Computed properties of Ti3RhCo2 (P4/mmm)

This crystal was modelled from Ti3IrCo2 (P4/mmm) by replacing Ir by Rh.

Structure relaxed by PBEsol in our DFT code. Relaxed separately: the hybrid HSE06 (our DFT code), the machine-learned potential PET-OMat-S and r2SCAN (our DFT code).

Computing times, on virtual CPUs of a shared AMD EPYC server
Method | k-points | One run
PBEsol (our DFT code) | 12×12×4 | 51 s on 1 CPU
r2SCAN (our DFT code) | 12×12×4 | 54 s on 1 CPU
MVS (VASP) | 12×12×4 | not given
HSE06 (our DFT code) | 10×10×3 | 71 s on 6 CPUs
PET-OMat-S | n/a | under 1 s on 1 CPU
PBEsol+DMFT (w2dynamics) | 18×18×6 | not given
One run is the wall time to compute the 6-atom cell from scratch, at fixed geometry with those k-points, plus any analysis of its bands, orbitals and charges, which differs between methods. DMFT's k-points and times are for primitive cells, which can have fewer atoms, and one run covers its bands and all the iterations of its loop.

HSE06 tends to make a metal's bands too wide and its moments too large, so a GGA is often nearer to measurement. The density of states is a broadened average over interpolated bands, and can be 20% or more from the value at the Fermi level itself. The spins were started parallel, and another order may lie lower.

The crystal is tetragonal (P4/mmm). Its primitive cell in POSCAR format:
Ti3RhCo2
1.0
2.9382 0 0
0 2.9382 0
0 0 9.2221
Ti Co Rh
3 2 1
Direct
0 0 0
0 0 0.3204
0 0 0.6796
0.5 0.5 0.1615
0.5 0.5 0.8385
0.5 0.5 0.5

Formation energy (eV/atom): PBEsol gives −0.521, PET-OMat-S gives −0.508
Spin moment per atom (μB): PBEsol gives 0.21, HSE06 gives 0.41, r2SCAN gives 0.41
Volume per atom (Å³): PBEsol gives 13.27, PET-OMat-S gives 13.85
Bulk modulus (GPa): PBEsol gives 181, PET-OMat-S gives 158
Density of states at E_F (states/eV per atom): PBEsol gives 1.17, HSE06 gives 0.46, r2SCAN gives 0.75
Shear modulus (GPa): PBEsol gives 49, PET-OMat-S gives 48
Debye temperature from elasticity (K): PBEsol gives 361, PET-OMat-S gives 357
Highest phonon at Γ (cm⁻¹): PBEsol gives 274, PET-OMat-S gives 273

It has no band gap in PBEsol, and the states at the Fermi level are mainly Ti d and Co d. It has none in HSE06 either. LDA in the program Quantum ESPRESSO disagrees on the spin moment per atom, giving 0.00 μB. Dynamical mean-field theory (PBEsol+DMFT in w2dynamics; U = 7.3 eV and J = 0.88 eV on Co d; U = 4.5 eV and J = 0.67 eV on Rh d; U = 3.7 eV and J = 0.57 eV on Ti d) describes the paramagnet at 600 K. Such results depend on U and J. The paramagnet is a Fermi liquid. It has a mass enhancement of 1.5 and no large unscreened d moment.

At 0 K, PBEsol finds no imaginary vibration at the zone centre.